Tetragonal K6Co2O5 from first principles

The starting structure is Materials Project mp-510366.

Method
VASP relaxed the atoms and the lattice in PBE+U, with PBE PAW potentials (O, K_sv, Co), a 520 eV cutoff, Gaussian smearing of 0.05 eV, U = 3.32 eV on Co d and 4×4×2 k-points along the computed cell's own vectors. r2SCAN was run once at that geometry, with no U, from the same starting spins. The spins are collinear and spin–orbit coupling is left out, so no moment has an orbital part. An atom's moment is the part within a sphere round it, so the atoms' moments needn't add up to the cell's. In a test, such moments on V to Ni lay typically 0.2 to 0.4 μB from measured ordered moments. In a test, a search of spin orders like the one below ended with antiparallel spins for three in four known antiferromagnets, and with parallel ones for seven in eight ferromagnets.

Computing times, on virtual CPUs of a shared server
Method | k-points | Work | Runs | Total CPU time
PBE+U (VASP) | 4×4×2 | 1 cell of 26 atoms, relaxed | 6 | 5.3 h
r2SCAN (VASP) | 4×4×2 | 1 cell of 26 atoms, fixed geometry | 1 | 2.5 h
A total includes any relaxation, mostly from another method's geometry, and further runs for band edges, spin states, other properties or references, whose cells and meshes can differ.

The PBE+U formation energy is against the pure elements, each relaxed by the same method but with no U on Co. It includes the fitted corrections of Wang et al. (2021) that the Materials Project uses: −0.687 eV for each O and −1.638 eV for each Co. In a test on known compounds, such values lay typically 0.05 eV per atom from measured enthalpies, and over 0.18 in one case of ten. It doesn't show whether the crystal is stable against other compounds.

Results
Net spin moment of the 26-atom cell: PBE+U gives 0.00 μB, r2SCAN gives 0.00 μB
Formation energy: PBE+U gives −1.435 eV/atom
Volume: PBE+U gives 20.38 Å³ per atom

In PBE+U the state given has antiparallel spins that cancel, and a gap at the computed k-points. Its spins started with sizes of 4 μB on Co. The crystal was first relaxed from a start with parallel spins, and two other patterns of signs were then tried at that geometry. The lower lay 57 meV per atom of Co below the first state, so it was relaxed in its turn and is the one given. The first had parallel spins, with a net moment of 12.00 μB for this cell. An order that wasn't tried may lie lower. The relaxation kept the symmetry of the atoms and their starting spins. Any distortions of under 0.02 Å were then averaged out.

Structure
The crystal is tetragonal (P42/mnm). Its 26-atom cell in POSCAR format:
K6Co2O5
1.0
6.6467 0 0
0 6.6467 0
0 0 11.9932
O K Co
10 12 4
Direct
0 0 0.5
0.5 0.5 0
0.7882 0.7882 0.1378
0.7118 0.2882 0.3622
0.7882 0.7882 0.8622
0.7118 0.2882 0.6378
0.2118 0.2118 0.1378
0.2118 0.2118 0.8622
0.2882 0.7118 0.6378
0.2882 0.7118 0.3622
0.5 0.5 0.7809
0 0 0.2809
0 0 0.7191
0.5 0.5 0.2191
0.8189 0.1811 0
0.1811 0.8189 0
0.3189 0.3189 0.5
0.6811 0.6811 0.5
0.5 0 0.75
0 0.5 0.25
0 0.5 0.75
0.5 0 0.25
0.2063 0.7937 0.5
0.7063 0.7063 0
0.7937 0.2063 0.5
0.2937 0.2937 0

Spin moments in μB, in the same order of atoms:
PBE+U: 0.00 0.00 0.14 −0.14 0.14 −0.14 −0.14 −0.14 0.14 0.14 0.00 0.00 0.00 0.00 0.00 0.00 0.00 0.00 0.00 0.00 0.00 0.00 2.52 2.52 −2.52 −2.52
r2SCAN: 0.00 0.00 0.19 −0.19 0.19 −0.19 −0.19 −0.19 0.19 0.19 0.00 0.00 0.00 0.00 0.00 0.00 0.00 0.00 0.00 0.00 0.00 0.00 2.46 2.46 −2.46 −2.46

Experiment
The measured lattice constant a is 6.6119 Å at 293 K (Crystallography Open Database entry 8100227, 2004), while PBE+U gives 6.647 Å. The measured lattice constant c is 11.844 Å at 293 K (Crystallography Open Database entry 8100227, 2004), while PBE+U gives 11.993 Å.